Pd8InGa2 (Immm)

The starting structure is a calculated one from the Alexandria database (agm005906030).

Structure relaxed by r2SCAN in our DFT code. Also run on that structure: the hybrid HSE06 (our DFT code). Relaxed separately: PBEsol (our DFT code) and the machine-learned potential PET-OMAD-S.

Computing times, on virtual CPUs of a shared AMD EPYC server
Method | k-points | One run
r2SCAN (our DFT code) | 9×9×9 | 1.8 min on 2 CPUs
r2SCAN (VASP) | 9×9×9 | not given
PBEsol (our DFT code) | 9×9×9 | 2.2 min on 1 CPU
r2SCAN+SOC (our DFT code) | 9×9×9 | 2.3 min on 6 CPUs
mBEEF (VASP) | 9×9×9 | not given
HSE06 (our DFT code) | 9×9×9 | 81 s on 16 CPUs
HSEsol (our DFT code) | 9×9×9 | 92 s on 16 CPUs
PET-OMAD-S | n/a | under 1 s on 1 CPU
PBEsol+DMFT (w2dynamics) | 8×8×8 | not given
One run is the wall time to compute the 11-atom cell from scratch, at fixed geometry with those k-points, plus any analysis of its bands, orbitals and charges, which differs between methods. DMFT's k-points and times are for primitive cells, which can have fewer atoms, and one run covers its bands and all the iterations of its loop.

HSE06 tends to make a metal's bands too wide and its moments too large, so a GGA is often nearer to measurement. The density of states is a broadened average over interpolated bands, and can be 20% or more from the value at the Fermi level itself.

The crystal is orthorhombic (Immm). Its primitive cell in extended XYZ format, in Å:
11
Lattice="-4.0715 0 0 0 6.8832 0 2.0358 -3.4416 -6.0958" pbc="T T T"
Ga 0 3.442 -2.258
Ga -2.036 0 -3.838
Pd 0 2.084 0
Pd 0 4.799 0
Pd -2.036 3.442 -4.256
Pd 0 0 -1.84
Pd -2.036 4.967 -2.003
Pd 0 -1.525 -4.093
Pd -2.036 1.917 -2.003
Pd 0 1.525 -4.093
In -2.036 0 0

Property | r2SCAN | HSE06 | PBEsol | PET-OMAD-S
Formation energy (eV/atom) | −0.516 | n/a | −0.493 | −0.504
Volume per atom (Å³) | 15.53 | n/a | 15.22 | 15.24
Bulk modulus (GPa) | n/a | n/a | 168 | 159
Density of states within 0.4 eV of E_F (states/eV per atom) | 0.37 | 0.26 | 0.44 | n/a
Shear modulus (GPa) | n/a | n/a | 54 | 50
Debye temperature from elasticity (K) | n/a | n/a | 300 | 290
Highest phonon at Γ (cm⁻¹) | n/a | n/a | 229 | 226

It has no band gap in r2SCAN. It has none in HSE06 or HSEsol either. Dynamical mean-field theory (PBEsol+DMFT in w2dynamics; U = 5.1 eV and J = 0.7 eV on Pd d) describes the paramagnet at 600 K. Such results depend on U and J. The paramagnet is a Fermi liquid. It has a mass enhancement of 1.0 and no large unscreened d moment.

At 0 K, PBEsol finds no imaginary vibration at the zone centre.